Relaxed structures: SnGe

In SnGe, every Sn atom was replaced by Si, In or Ta. Each began in the structure of SnGe, and the atoms and the lattice relaxed within its symmetry.

InGe (P63/mmc), relaxed in PBEsol (GPAW):
{"group": "P6_3/mmc", "cell": {"a": 4.209, "c": 6.142}, "sites": [["Ge", "2c", "1/3", "2/3", 0.25], ["In", "2a", 0, 0, 0]]}

TaGe (P63/mmc), relaxed in PBEsol (GPAW):
{"group": "P6_3/mmc", "cell": {"a": 3.046, "c": 8.209}, "sites": [["Ge", "2c", "1/3", "2/3", 0.25], ["Ta", "2a", 0, 0, 0]]}
